Cs2CaTeS (Ima2)

This crystal was derived from Cs2CaSe2 (Ibam) by replacing Se by Te, then replacing 50% of the Te by S in an ordered pattern.

Our DFT code relaxed the cell in HSE06, with our DFT code's soft PAW datasets, plane waves to 420 eV, Gaussian smearing of 0.02 eV. A copy was also relaxed with r2SCAN (our DFT code) and the machine-learned potential PET-OMat-S.

Computing times, on virtual CPUs of a shared AMD EPYC server
Method | k-points | One run
HSE06 (our DFT code) | 4×4×4 | 74 s on 4 CPUs
r2SCAN (our DFT code) | 4×4×4 | 87 s on 1 CPU
r2SCAN+D3(BJ)-ATM (our DFT code) | 4×4×4 | 44 s on 1 CPU
OFR2 (VASP) | 4×4×4 | not given
HSE12 (our DFT code) | 2×2×2 | 58 s on 1 CPU
PET-OMat-S | n/a | under 1 s on 1 CPU
One run is the wall time to compute the 10-atom cell from scratch, at fixed geometry with those k-points, plus any analysis of its bands, orbitals and charges, which differs between methods. Semilocal runs correct the energies, forces and stresses of HSE12 (our DFT code) for a coarse k-mesh, and a single run's time leaves them out.

Spin-orbit coupling is left out of the properties listed below, though the crystal holds Te. The formation energy's elemental references include the S8 molecule.

The crystal is orthorhombic (Ima2). Its primitive cell in extended XYZ format, in Å:
10
Lattice="-4.0759 7.2595 3.7662 4.0759 -7.2595 3.7662 4.0759 7.2595 -3.7662" pbc="T T T"
Ca 0 0.264 5.649
Ca 0 0.264 1.883
S 1.518 1.481 3.766
S 6.634 1.481 0
Te 2.396 5.749 0
Te -2.396 5.749 3.766
Cs 1.38 4.981 3.766
Cs 3.186 2.043 0
Cs 0.89 9.303 0
Cs 2.696 -2.278 3.766

Property | HSE06 | r2SCAN | PET-OMat-S
Band gap (eV) | 2.97 | 2.70 | n/a
Formation energy (eV/atom) | −1.472 | −1.587 | −1.357
Volume per atom (Å³) | 44.58 | 44.36 | 45.17
Harmonic-mean electron mass (m_e) | n/a | 0.341 | n/a
Harmonic-mean hole mass (m_e) | n/a | 1.18 | n/a

In HSE06 the gap is indirect. LDA in the program VASP disagrees on the volume per atom, giving 40.27 Å³.

At 0 K, HSE06 finds it unstable, with imaginary vibration at the zone centre (down to 25i cm⁻¹).